Relaxed structures: TaNb2VN4

One point defect at a time was put into TaNb2VN4: V vacancy; Nb-on-V antisite; Ta-on-V antisite. The perfect cell has 32 atoms. Its lattice was held, and the atoms relaxed.

TaNb2VN4 (P-6m2), relaxed in vdW-DF3-opt2 (Quantum ESPRESSO):
{"group": "P-6m2", "cell": {"a": 2.901, "c": 11.277}, "sites": [["N", "2g", 0, 0, 0.1147], ["N", "2g", 0, 0, 0.3725], ["Nb", "2h", "1/3", "2/3", 0.243], ["Ta", "1d", "1/3", "2/3", 0.5], ["V", "1c", "1/3", "2/3", 0]]}

A neutral V vacancy in TaNb2VN4 (P-6m2), 32-atom cell, spin-polarized, relaxed in r2SCAN (our DFT code):
{"group": "P-6m2", "cell": {"a": 5.809, "c": 11.278}, "sites": [["N", "2h", "1/3", "2/3", 0.1133], ["N", "2h", "1/3", "2/3", 0.3742], ["N", "6n", 0.3321, 0.166, 0.3717], ["N", "6n", 0.3549, 0.1775, 0.1189], ["Nb", "2g", 0, 0, 0.2308], ["Nb", "6n", 0.5013, 0.0026, 0.2427], ["Ta", "1b", 0, 0, 0.5], ["Ta", "3k", 0.0005, 0.5003, 0.5], ["V", "3j", 0.5083, 0.0167, 0]]}

A neutral V vacancy in TaNb2VN4 (P-6m2), 32-atom cell, spin-polarized, relaxed in PBEsol (our DFT code):
{"group": "P-6m2", "cell": {"a": 5.776, "c": 11.212}, "sites": [["N", "2h", "1/3", "2/3", 0.1136], ["N", "2h", "1/3", "2/3", 0.3737], ["N", "6n", 0.3315, 0.1658, 0.3712], ["N", "6n", 0.355, 0.1775, 0.1185], ["Nb", "2g", 0, 0, 0.2306], ["Nb", "6n", 0.5013, 0.0027, 0.2427], ["Ta", "1b", 0, 0, 0.5], ["Ta", "3k", 0.0005, 0.5002, 0.5], ["V", "3j", 0.5078, 0.0156, 0]]}

A neutral V vacancy in TaNb2VN4 (P-6m2), 32-atom cell, spin-polarized, relaxed in r2SCAN+rVV10 (our DFT code):
{"group": "P-6m2", "cell": {"a": 5.797, "c": 11.263}, "sites": [["N", "2h", "1/3", "2/3", 0.1131], ["N", "2h", "1/3", "2/3", 0.3741], ["N", "6n", 0.332, 0.166, 0.3716], ["N", "6n", 0.3546, 0.1773, 0.1187], ["Nb", "2g", 0, 0, 0.2308], ["Nb", "6n", 0.5013, 0.0025, 0.2427], ["Ta", "1b", 0, 0, 0.5], ["Ta", "3k", 0.0005, 0.5003, 0.5], ["V", "3j", 0.508, 0.016, 0]]}

A neutral Nb-on-V antisite in TaNb2VN4 (P-6m2), 32-atom cell, relaxed in r2SCAN (our DFT code):
{"group": "P-6m2", "cell": {"a": 5.809, "c": 11.278}, "sites": [["N", "2h", "1/3", "2/3", 0.1155], ["N", "2h", "1/3", "2/3", 0.3733], ["N", "6n", 0.3343, 0.1671, 0.3738], ["N", "6n", 0.338, 0.169, 0.118], ["Nb", "1a", 0, 0, 0], ["Nb", "2g", 0, 0, 0.2467], ["Nb", "6n", 0.5, 0.0001, 0.2443], ["Ta", "1b", 0, 0, 0.5], ["Ta", "3k", 0.0001, 0.5001, 0.5], ["V", "3j", 0.0023, 0.5012, 0]]}

A neutral Nb-on-V antisite in TaNb2VN4 (P-6m2), 32-atom cell, relaxed in PBEsol (our DFT code):
{"group": "P-6m2", "cell": {"a": 5.776, "c": 11.212}, "sites": [["N", "2h", "1/3", "2/3", 0.1154], ["N", "2h", "1/3", "2/3", 0.373], ["N", "6n", 0.3343, 0.1671, 0.3735], ["N", "6n", 0.3388, 0.1694, 0.1179], ["Nb", "1a", 0, 0, 0], ["Nb", "2g", 0, 0, 0.2464], ["Nb", "6n", 0.5, 0, 0.2442], ["Ta", "1b", 0, 0, 0.5], ["Ta", "3k", 0.0001, 0.5001, 0.5], ["V", "3j", 0.0015, 0.5008, 0]]}

A neutral Nb-on-V antisite in TaNb2VN4 (P-6m2), 32-atom cell, relaxed in r2SCAN+rVV10 (our DFT code):
{"group": "P-6m2", "cell": {"a": 5.797, "c": 11.263}, "sites": [["N", "2h", "1/3", "2/3", 0.1154], ["N", "2h", "1/3", "2/3", 0.3733], ["N", "6n", 0.3343, 0.1671, 0.3738], ["N", "6n", 0.3382, 0.1691, 0.118], ["Nb", "1a", 0, 0, 0], ["Nb", "2g", 0, 0, 0.2466], ["Nb", "6n", 0.5, 0.0001, 0.2443], ["Ta", "1b", 0, 0, 0.5], ["Ta", "3k", 0.0001, 0.5001, 0.5], ["V", "3j", 0.0022, 0.5011, 0]]}

A neutral Ta-on-V antisite in TaNb2VN4 (P-6m2), 32-atom cell, relaxed in r2SCAN (our DFT code):
{"group": "P-6m2", "cell": {"a": 5.809, "c": 11.278}, "sites": [["N", "2h", "1/3", "2/3", 0.1157], ["N", "2h", "1/3", "2/3", 0.3732], ["N", "6n", 0.3344, 0.1672, 0.3738], ["N", "6n", 0.3357, 0.1678, 0.1178], ["Nb", "2g", 0, 0, 0.2471], ["Nb", "6n", 0.5001, 0.0001, 0.2442], ["Ta", "1a", 0, 0, 0], ["Ta", "1b", 0, 0, 0.5], ["Ta", "3k", 0.0001, 0.5001, 0.5], ["V", "3j", 0.0038, 0.5019, 0]]}

A neutral Ta-on-V antisite in TaNb2VN4 (P-6m2), 32-atom cell, relaxed in PBEsol (our DFT code):
{"group": "P-6m2", "cell": {"a": 5.776, "c": 11.212}, "sites": [["N", "2h", "1/3", "2/3", 0.1155], ["N", "2h", "1/3", "2/3", 0.3729], ["N", "6n", 0.3344, 0.1672, 0.3735], ["N", "6n", 0.3369, 0.1685, 0.1178], ["Nb", "2g", 0, 0, 0.2469], ["Nb", "6n", 0.5, 0.0001, 0.2442], ["Ta", "1a", 0, 0, 0], ["Ta", "1b", 0, 0, 0.5], ["Ta", "3k", 0.0001, 0.5001, 0.5], ["V", "3j", 0.0028, 0.5014, 0]]}

A neutral Ta-on-V antisite in TaNb2VN4 (P-6m2), 32-atom cell, relaxed in vdW-DF3-opt2 (Quantum ESPRESSO):
{"group": "P-6m2", "cell": {"a": 5.803, "c": 11.277}, "sites": [["N", "2h", "1/3", "2/3", 0.1156], ["N", "2h", "1/3", "2/3", 0.3729], ["N", "6n", 0.3344, 0.1672, 0.3735], ["N", "6n", 0.3368, 0.1684, 0.1178], ["Nb", "2g", 0, 0, 0.2469], ["Nb", "6n", 0.5, 0.0001, 0.2442], ["Ta", "1a", 0, 0, 0], ["Ta", "1b", 0, 0, 0.5], ["Ta", "3k", 0.0001, 0.5001, 0.5], ["V", "3j", 0.003, 0.5015, 0]]}

A neutral Ta-on-V antisite in TaNb2VN4 (P-6m2), 32-atom cell, relaxed in r2SCAN+rVV10 (our DFT code):
{"group": "P-6m2", "cell": {"a": 5.797, "c": 11.263}, "sites": [["N", "2h", "1/3", "2/3", 0.1156], ["N", "2h", "1/3", "2/3", 0.3732], ["N", "6n", 0.3344, 0.1672, 0.3738], ["N", "6n", 0.3359, 0.168, 0.1177], ["Nb", "2g", 0, 0, 0.2471], ["Nb", "6n", 0.5001, 0.0001, 0.2443], ["Ta", "1a", 0, 0, 0], ["Ta", "1b", 0, 0, 0.5], ["Ta", "3k", 0.0001, 0.5001, 0.5], ["V", "3j", 0.0036, 0.5018, 0]]}
